Trigonal Ga3B4P7 from first principles

Ga3B4P7 was modelled from Ga3B4As7 (R3m; itself made from BAs by substitution) by replacing As by P.

How was it computed?
The geometry is from r2SCAN (500 eV cutoff) under symmetry constraints. Single-point runs followed with the hybrid HSE06.

Computing times, on virtual CPUs of a shared AMD EPYC server
Method | k-points | One run
r2SCAN | 8×8×8 | 2.6 min on 1 CPU
HSE06 | 5×5×5 | 48 s on 4 CPUs
DSH | 5×5×5 | 77 s on 4 CPUs
One run is the wall time to compute the 14-atom cell from scratch, at fixed geometry with those k-points, plus any analysis of its bands, orbitals and charges, which differs between methods. One run of DSH leaves out the run for its permittivity.

The formation energy's elemental references include orthorhombic P. For the thermal conductivity, force constants were fitted to randomly displaced supercells, with k-meshes of their own, for the phonons' Boltzmann equation with three-phonon, four-phonon and isotope scattering. The crystal is perfect, ordered and at its 0 K volume, and conduction and scattering by electrons are left out. With r2SCAN or PBEsol, half of about 90 measured crystals came within a fifth and nine in ten within a factor of 2, not counting the softest and most anharmonic, for which no value is given. A random alloy can conduct several times less than an ordered one, and tens of times less if its masses differ widely. A learned potential lacks long-range dipole forces, and is typically 10 to 25% from DFT.

What does the calculation predict?
Property | r2SCAN | HSE06
Band gap (eV) | 0.49 | 0.96
Formation energy (eV/atom) | −0.242 | n/a
Volume per atom (Å³) | 15.18 | n/a
Mean lattice thermal conductivity at 300 K (W/(m K)) | 46.3 | n/a

In r2SCAN the gap is indirect; the valence edge is mainly P p. PBEsol in a DFT program disagrees on the band gap, giving 0.07 eV.

What is known of its stability?
At 0 K, r2SCAN finds no imaginary vibration at the zone centre.

Where are the atoms?
{"space_group": "R3m (No. 160, hexagonal axes)", "abc_angstrom": [3.48, 3.48, 60.797], "angles": [90, 90, 120], "sites": [["B", "3a", 0, 0, 0.0362], ["B", "3a", 0, 0, 0.7453], ["B", "3a", 0, 0, 0.8966], ["B", "3a", 0, 0, 0.6058], ["Ga", "3a", 0, 0, 0.4606], ["Ga", "3a", 0, 0, 0.1815], ["Ga", "3a", 0, 0, 0.321], ["P", "3a", 0, 0, 0.0039], ["P", "3a", 0, 0, 0.713], ["P", "3a", 0, 0, 0.4221], ["P", "3a", 0, 0, 0.1435], ["P", "3a", 0, 0, 0.8643], ["P", "3a", 0, 0, 0.5735], ["P", "3a", 0, 0, 0.2826]]}